Orthorhombic Hg5CdS3Se3 from first principles

Hg5CdS3Se3 was derived from Pb5CdS3Se3 (Pmm2; itself made from PbS by substitution) by replacing Pb by Hg.

How was it computed?
Structure relaxed by PBEsol in our DFT code. Relaxed separately: the machine-learned potential PET-OMat-S and r2SCAN (our DFT code).

Computing times, on virtual CPUs of a shared AMD EPYC server
Method | k-points | One run
PBEsol (our DFT code) | 7×5×3 | 69 s on 1 CPU
r2SCAN (our DFT code) | 7×5×3 | 68 s on 1 CPU
TASK (VASP) | 7×5×3 | not given
HSEsol (VASP) | 4×3×2 | not given
HSE06 (VASP) | 4×3×2 | not given
PET-OMat-S | n/a | under 1 s on 1 CPU
One run is the wall time to compute the 12-atom cell from scratch, at fixed geometry with those k-points, plus any analysis of its bands, orbitals and charges, which differs between methods.

A machine-learned potential finds that this structure, once disturbed, distorts and gains at least 90 meV per atom. The formation energy's elemental references include the S8 molecule. The density of states is a broadened average over interpolated bands, and can be 20% or more from the value at the Fermi level itself.

Where are the atoms?
The crystal is orthorhombic (Pmm2). Its primitive cell in POSCAR format:
Hg5CdS3Se3
1.0
3.8855 0 0
0 5.6408 0
0 0 11.757
S Se Cd Hg
3 3 1 5
Direct
0.5 0 0.8353
0 0.5 0.0006
0.5 0 0.5027
0 0.5 0.3289
0 0.5 0.6698
0.5 0 0.164
0.5 0.5 0.1563
0 0 0.9928
0 0 0.3413
0.5 0.5 0.5002
0 0 0.6677
0.5 0.5 0.8404

What does the calculation predict?
Method | Formation energy (eV/atom) | Volume per atom (Å³) | Density of states within 0.4 eV of E_F (states/eV per atom) | Highest phonon at Γ (cm⁻¹)
PBEsol | −0.153 | 21.47 | 0.36 | 212
PET-OMat-S | −0.072 | 22.99 | n/a | 181
r2SCAN | −0.184 | 22.26 | 0.34 | n/a

It has no band gap in PBEsol, and the states at the Fermi level are mainly Se p and S p. With 10×7×4 k-points in place of 7×5×3, PBEsol gives a density of states within 0.4 eV of E_F of 0.39 states/eV per atom.

What is known of its stability?
At 0 K, PBEsol finds it unstable, with imaginary vibration at the zone centre (down to 66i cm⁻¹).